Computed properties of Cd2In2AlGaO8 (R3m)

Cd2In2AlGaO8 was built from CdInAlO4 (R3m; itself made from InGaZnO4 by substitution) by replacing 50% of the Al by Ga in an ordered pattern. Its cell repeats the parent's along one axis only, so it is a superlattice, whose gap and energy can be far from those of a well-mixed alloy.

We optimised the atoms and lattice with plane-wave PBEsol, keeping the symmetry. We then ran the hybrid HSE06 on the result. For comparison we relaxed it with the machine-learned potential MACE-MPA-0.

Computing times, on virtual CPUs of a shared Intel Xeon (Granite Rapids) server
Method | k-points | One run
PBEsol | 5×5×5 | 1.7 min on 1 CPU
HSE06 | 3×3×3 | 5.9 min on 1 CPU
MACE-MPA-0 | n/a | under 1 s on 1 CPU
One run is the wall time to compute the 14-atom cell from scratch, at fixed geometry with those k-points, plus any analysis of its bands, orbitals and charges, which differs between methods.

The crystal is trigonal (R3m). Its primitive cell in extended XYZ format, in Å:
14
Lattice="0 1.6742 -2.8997 0 3.3483 0 17.9898 1.6742 0.9666" pbc="T T T"
O 9.795 3.348 -1.933
O 0.894 1.674 -0.967
O 16.789 5.022 -0.967
O 7.704 3.348 0
O 14.867 3.348 -1.933
O 5.872 1.674 -0.967
O 12.881 5.022 -0.967
O 3.986 3.348 0
Ga 14.811 5.022 -0.967
Al 5.825 3.348 0
Cd 11.947 3.348 -1.933
Cd 3.045 1.674 -0.967
In 17.796 3.348 -1.933
In 8.71 1.674 -0.967

Al has 5 O at 1.84 to 1.93 Å; Cd has 4 O at 2.15 Å; In has 6 O at 2.18 to 2.22 Å.

Property | PBEsol | HSE06 | MACE-MPA-0
Band gap (eV) | 0.85 | 2.44 | n/a
Formation energy (eV/atom) | −1.740 | n/a | −1.843
Volume per atom (Å³) | 12.48 | n/a | 13.00
Bulk modulus (GPa) | 159 | n/a | 140
Harmonic-mean electron mass (m_e) | 0.183 | n/a | n/a
Shear modulus (GPa) | 38 | n/a | 40

In PBEsol the gap is direct in this ordered cell; the valence edge is mainly O p.

At 0 K, PBEsol finds no imaginary vibration at the zone centre.